CrRu5Si4 (P4/mmm)

The starting structure is a calculated one from the Alexandria database (agm006112463).

Method
Our DFT code relaxed the cell in r2SCAN, with our DFT code's soft PAW datasets, plane waves to 500 eV, Gaussian smearing of 0.1 eV. A copy was also relaxed with the hybrid HSE06 (our DFT code) and PBEsol (our DFT code).

Computing times, on virtual CPUs of a shared AMD EPYC server
Method | k-points | One run
r2SCAN (our DFT code) | 11×11×2 | 85 s on 1 CPU
PBEsol (our DFT code) | 11×11×2 | 56 s on 1 CPU
r2SCAN+SOC (VASP) | 11×11×2 | not given
mBEEF (VASP) | 11×11×2 | not given
r2SCAN+rVV10 (our DFT code) | 11×11×2 | 86 s on 4 CPUs
HSE06 (our DFT code) | 10×10×2 | 48 s on 8 CPUs
PBEsol+DMFT (w2dynamics) | 12×12×2 | not given
One run is the wall time to compute the 10-atom cell from scratch, at fixed geometry with those k-points, plus any analysis of its bands, orbitals and charges, which differs between methods. DMFT's k-points and times are for primitive cells, which can have fewer atoms, and one run covers its bands and all the iterations of its loop.

r2SCAN tends to overstate a metal's moments. HSE06 tends to make a metal's bands too wide and its moments too large, so a GGA is often nearer to measurement. The density of states is a broadened average over interpolated bands, and can be 20% or more from the value at the Fermi level itself. Bulk CrRu5Si4 was computed with parallel spins. At its relaxed geometry under PBEsol, the lower of two antiparallel starts ends about 85 meV per magnetic atom lower, so the moment, gap and stability given are not the ground state's. That test may not hold for r2SCAN, which finds much larger moments.

Structure
The crystal is tetragonal (P4/mmm). Its primitive cell in extended XYZ format, in Å:
10
Lattice="2.9136 0 0 0 2.9136 0 0 0 14.8044" pbc="T T T"
Si 0 0 2.988
Si 0 0 11.817
Si 0 0 5.937
Si 0 0 8.868
Cr 0 0 0
Ru 1.457 1.457 7.402
Ru 1.457 1.457 1.63
Ru 1.457 1.457 13.175
Ru 1.457 1.457 4.504
Ru 1.457 1.457 10.3

Stability
At 0 K, PBEsol finds no imaginary vibration at the zone centre.

Properties
Property | r2SCAN | HSE06 | PBEsol
Formation energy (eV/atom) | −0.535 | −0.681 | −0.554
Spin moment per atom (μB) | 0.25 | 0.27 | 0.19
Volume per atom (Å³) | 12.57 | 12.45 | 12.40
Bulk modulus (GPa) | 263 | n/a | 243
Density of states at E_F (states/eV per atom) | 0.27 | 0.19 | 0.41
Shear modulus (GPa) | 118 | n/a | 125

It has no band gap in r2SCAN, and the states at the Fermi level are mainly Ru d and Cr d. It has none in HSE06 either. All-electron LDA in the program FLEUR disagrees on the spin moment per atom, giving 0.00 μB. Dynamical mean-field theory (PBEsol+DMFT in w2dynamics; U = 4.5 eV and J = 0.7 eV on Cr d; U = 4.7 eV and J = 0.62 eV on Ru d) describes the paramagnet at 600 K. Such results depend on U and J. The paramagnet is a metal whose quasiparticles are damped, so its mass enhancement is rough. It has a mass enhancement of 2.8 and unscreened d moments of up to 2.0 μB.